Relaxed structures: Ti2TaRu6Al3

One point defect at a time was put into Ti2TaRu6Al3: Al vacancy (site 1 of 2); Ti vacancy; Ru vacancy (next to 4 Al, 3 Ta and 1 Ti). The perfect cell has 36 atoms. Its lattice was held, and the atoms relaxed.

Ti2TaRu6Al3 (P-3m1), relaxed in r2SCAN+D3(BJ):
{"group": "P-3m1", "cell": {"a": 4.284, "c": 10.495}, "sites": [["Al", "1a", 0, 0, 0], ["Al", "2d", "1/3", "2/3", 0.3297], ["Ru", "2c", 0, 0, 0.2484], ["Ru", "2d", "1/3", "2/3", 0.0831], ["Ru", "2d", "1/3", "2/3", 0.5841], ["Ta", "1b", 0, 0, 0.5], ["Ti", "2d", "1/3", "2/3", 0.8364]]}

A neutral Al vacancy (site 1 of 2) in Ti2TaRu6Al3 (P-3m1), 36-atom cell, relaxed in r2SCAN:
{"group": "P-31m", "cell": {"a": 7.455, "c": 10.538}, "sites": [["Al", "2c", "1/3", "2/3", 0], ["Al", "6k", 0, 0.3311, 0.3296], ["Ru", "2e", 0, 0, 0.2457], ["Ru", "4h", "1/3", "2/3", 0.2488], ["Ru", "6k", 0, 0.3289, 0.0823], ["Ru", "6k", 0, 0.3336, 0.5837], ["Ta", "1b", 0, 0, 0.5], ["Ta", "2d", "1/3", "2/3", 0.5], ["Ti", "6k", 0, 0.3391, 0.8366]]}

A neutral Al vacancy (site 1 of 2) in Ti2TaRu6Al3 (P-3m1), 36-atom cell, relaxed in PBEsol:
{"group": "P-31m", "cell": {"a": 7.422, "c": 10.496}, "sites": [["Al", "2c", "1/3", "2/3", 0], ["Al", "6k", 0, 0.3312, 0.3291], ["Ru", "2e", 0, 0, 0.2449], ["Ru", "4h", "1/3", "2/3", 0.2485], ["Ru", "6k", 0, 0.3281, 0.0817], ["Ru", "6k", 0, 0.3336, 0.584], ["Ta", "1b", 0, 0, 0.5], ["Ta", "2d", "1/3", "2/3", 0.5], ["Ti", "6k", 0, 0.3377, 0.8373]]}

A neutral Al vacancy (site 1 of 2) in Ti2TaRu6Al3 (P-3m1), 36-atom cell, relaxed in r2SCAN+D3(BJ):
{"group": "P-31m", "cell": {"a": 7.42, "c": 10.495}, "sites": [["Al", "2c", "1/3", "2/3", 0], ["Al", "6k", 0, 0.331, 0.3295], ["Ru", "2e", 0, 0, 0.2448], ["Ru", "4h", "1/3", "2/3", 0.2485], ["Ru", "6k", 0, 0.3284, 0.0823], ["Ru", "6k", 0, 0.3336, 0.5839], ["Ta", "1b", 0, 0, 0.5], ["Ta", "2d", "1/3", "2/3", 0.5], ["Ti", "6k", 0, 0.3391, 0.8368]]}

A neutral Ti vacancy in Ti2TaRu6Al3 (P-3m1), 36-atom cell, relaxed in r2SCAN:
{"group": "P31m", "cell": {"a": 7.455, "c": 10.538}, "sites": [["Al", "1a", 0, 0, 0.6704], ["Al", "2b", "1/3", "2/3", 0.6702], ["Al", "3c", 0, 0.3426, 0.999], ["Al", "3c", 0, 0.6653, 0.3309], ["Ru", "1a", 0, 0, 0.4106], ["Ru", "1a", 0, 0, 0.9212], ["Ru", "2b", "1/3", "2/3", 0.4156], ["Ru", "2b", "1/3", "2/3", 0.9175], ["Ru", "3c", 0, 0.3346, 0.2454], ["Ru", "3c", 0, 0.3353, 0.7511], ["Ru", "3c", 0, 0.6658, 0.5837], ["Ru", "3c", 0, 0.6855, 0.0881], ["Ta", "3c", 0, 0.3319, 0.4977], ["Ti", "2b", "1/3", "2/3", 0.1635], ["Ti", "3c", 0, 0.6705, 0.8376]]}

A neutral Ti vacancy in Ti2TaRu6Al3 (P-3m1), 36-atom cell, relaxed in PBEsol:
{"group": "P31m", "cell": {"a": 7.422, "c": 10.496}, "sites": [["Al", "1a", 0, 0, 0.3278], ["Al", "2b", "1/3", "2/3", 0.3297], ["Al", "3c", 0, 0.3361, 0.6702], ["Al", "3c", 0, 0.6594, 0.0006], ["Ru", "1a", 0, 0, 0.075], ["Ru", "1a", 0, 0, 0.5879], ["Ru", "2b", "1/3", "2/3", 0.0831], ["Ru", "2b", "1/3", "2/3", 0.5846], ["Ru", "3c", 0, 0.3211, 0.9137], ["Ru", "3c", 0, 0.3344, 0.416], ["Ru", "3c", 0, 0.6649, 0.2488], ["Ru", "3c", 0, 0.6707, 0.7548], ["Ta", "3c", 0, 0.6687, 0.5021], ["Ti", "2b", "1/3", "2/3", 0.8369], ["Ti", "3c", 0, 0.3303, 0.1619]]}

A neutral Ti vacancy in Ti2TaRu6Al3 (P-3m1), 36-atom cell, relaxed in r2SCAN+D3(BJ):
{"group": "P31m", "cell": {"a": 7.42, "c": 10.495}, "sites": [["Al", "1a", 0, 0, 0.6704], ["Al", "2b", "1/3", "2/3", 0.6703], ["Al", "3c", 0, 0.3429, 0.999], ["Al", "3c", 0, 0.6655, 0.3309], ["Ru", "1a", 0, 0, 0.41], ["Ru", "1a", 0, 0, 0.9211], ["Ru", "2b", "1/3", "2/3", 0.4153], ["Ru", "2b", "1/3", "2/3", 0.9177], ["Ru", "3c", 0, 0.3347, 0.245], ["Ru", "3c", 0, 0.3354, 0.7513], ["Ru", "3c", 0, 0.6658, 0.5839], ["Ru", "3c", 0, 0.687, 0.0884], ["Ta", "3c", 0, 0.3319, 0.4976], ["Ti", "2b", "1/3", "2/3", 0.1633], ["Ti", "3c", 0, 0.6708, 0.8378]]}

A neutral Ru vacancy (next to 4 Al, 3 Ta and 1 Ti) in Ti2TaRu6Al3 (P-3m1), 36-atom cell, relaxed in r2SCAN:
{"group": "P31m", "cell": {"a": 7.455, "c": 10.538}, "sites": [["Al", "1a", 0, 0, 0.3303], ["Al", "2b", "1/3", "2/3", 0.3292], ["Al", "3c", 0, 0.3359, 0.6685], ["Al", "3c", 0, 0.6647, 0.0013], ["Ru", "1a", 0, 0, 0.081], ["Ru", "2b", "1/3", "2/3", 0.0828], ["Ru", "2b", "1/3", "2/3", 0.5833], ["Ru", "3c", 0, 0.3311, 0.9149], ["Ru", "3c", 0, 0.3386, 0.4174], ["Ru", "3c", 0, 0.668, 0.7509], ["Ru", "3c", 0, 0.6694, 0.2506], ["Ta", "3c", 0, 0.6749, 0.5022], ["Ti", "1a", 0, 0, 0.8358], ["Ti", "2b", "1/3", "2/3", 0.8351], ["Ti", "3c", 0, 0.3336, 0.1634]]}

A neutral Ru vacancy (next to 4 Al, 3 Ta and 1 Ti) in Ti2TaRu6Al3 (P-3m1), 36-atom cell, relaxed in PBEsol:
{"group": "P31m", "cell": {"a": 7.422, "c": 10.496}, "sites": [["Al", "1a", 0, 0, 0.6685], ["Al", "2b", "1/3", "2/3", 0.6707], ["Al", "3c", 0, 0.3354, 0.9988], ["Al", "3c", 0, 0.6668, 0.3318], ["Ru", "1a", 0, 0, 0.9189], ["Ru", "2b", "1/3", "2/3", 0.4166], ["Ru", "2b", "1/3", "2/3", 0.9171], ["Ru", "3c", 0, 0.3307, 0.7496], ["Ru", "3c", 0, 0.3334, 0.2485], ["Ru", "3c", 0, 0.6609, 0.583], ["Ru", "3c", 0, 0.6695, 0.0849], ["Ta", "3c", 0, 0.3241, 0.4974], ["Ti", "1a", 0, 0, 0.166], ["Ti", "2b", "1/3", "2/3", 0.1648], ["Ti", "3c", 0, 0.6667, 0.8366]]}

A neutral Ru vacancy (next to 4 Al, 3 Ta and 1 Ti) in Ti2TaRu6Al3 (P-3m1), 36-atom cell, relaxed in r2SCAN+D3(BJ):
{"group": "P31m", "cell": {"a": 7.42, "c": 10.495}, "sites": [["Al", "1a", 0, 0, 0.3301], ["Al", "2b", "1/3", "2/3", 0.3294], ["Al", "3c", 0, 0.3359, 0.6684], ["Al", "3c", 0, 0.6648, 0.0013], ["Ru", "1a", 0, 0, 0.0808], ["Ru", "2b", "1/3", "2/3", 0.0829], ["Ru", "2b", "1/3", "2/3", 0.5834], ["Ru", "3c", 0, 0.3311, 0.9149], ["Ru", "3c", 0, 0.3387, 0.4172], ["Ru", "3c", 0, 0.6682, 0.7512], ["Ru", "3c", 0, 0.6693, 0.2505], ["Ta", "3c", 0, 0.6763, 0.5025], ["Ti", "1a", 0, 0, 0.8346], ["Ti", "2b", "1/3", "2/3", 0.8353], ["Ti", "3c", 0, 0.3336, 0.1634]]}
